Computed properties of Ca2AuZn2 (Immm)

Ca2AuZn2 was derived from Ca2PdZn2 (Immm) by replacing Pd by Au.

The geometry is from r2SCAN (500 eV cutoff) under symmetry constraints. Values from the hybrid HSE06 follow a separate relaxation.

Computing times, on virtual CPUs of a shared AMD EPYC server
Method | k-points | One run
r2SCAN | 10×10×10 | 68 s on 1 CPU
r2SCAN+SOC | 10×10×10 | 90 s on 2 CPUs
HSE06 | 8×8×8 | 44 s on 6 CPUs
HISS | 8×8×8 | 51 s on 6 CPUs
One run is the wall time to compute the 5-atom cell from scratch, at fixed geometry with those k-points, plus any analysis of its bands, orbitals and charges, which differs between methods.

The plasma energy is the unscreened one, from the bands' slopes on the Fermi surface, which was sampled on a fine grid of its own, and not on the k-mesh. It is not the plasmon's energy, which is shifted by transitions between bands. Among metals that have been measured, Drude fits to optical data mostly come within 10% of such values for simple and noble metals. They are up to about 40% lower for transition metals and their compounds, and lower still for strongly correlated ones. The mean over directions is a root mean square. Spin-orbit coupling can matter with Au: in tests on metals with 5d elements, it lowered the plasma energy by 5% typically and 17% at most. The resistivity is only the part that phonons cause in a perfect, ordered crystal, by the Boltzmann equation with harmonic phonons and no thermal expansion. In tests, half of 74 compounds measured 1.1 to 2 times r2SCAN's value, or 1.2 to 2.1 times PBEsol's, in part from their defects. A quarter measured more, carbides often several times as much, and a few about a third less than was computed. Spin-orbit coupling is left out, and can matter with Au: in tests with Ta, W, Re, Ir and Pt, leaving it out put the resistivity 4 to 36% low. The mean over directions is the inverse of the mean conductivity, and is near a polycrystal's value. HSE06 tends to make a metal's bands too wide and its moments too large, so a GGA is often nearer to measurement.

The crystal is orthorhombic (Immm). Its primitive cell in JSON:
{"lattice_angstrom": [[-2.308, 2.587, 4.6828], [2.308, -2.587, 4.6828], [2.308, 2.587, -4.6828]], "species": ["Ca", "Ca", "Zn", "Zn", "Au"], "fractional": [[0.3085, 0.3085, 0.0], [0.6915, 0.6915, 0.0], [0.2553, 0.0, 0.2553], [0.7447, 0.0, 0.7447], [0.0, 0.5, 0.5]]}

Method | Formation energy (eV/atom) | Volume per atom (Å³) | Resistivity from phonons at 300 K (mean over directions), in μΩ cm | Drude plasma energy (mean over directions), in eV
r2SCAN | −0.490 | 22.37 | 18.2 | 5.15
HSE06 | −0.433 | 23.30 | n/a | n/a

It has no band gap in r2SCAN. It has none in HSE06 or HISS either.

At 0 K, r2SCAN finds no imaginary vibration in a supercell of 320 atoms.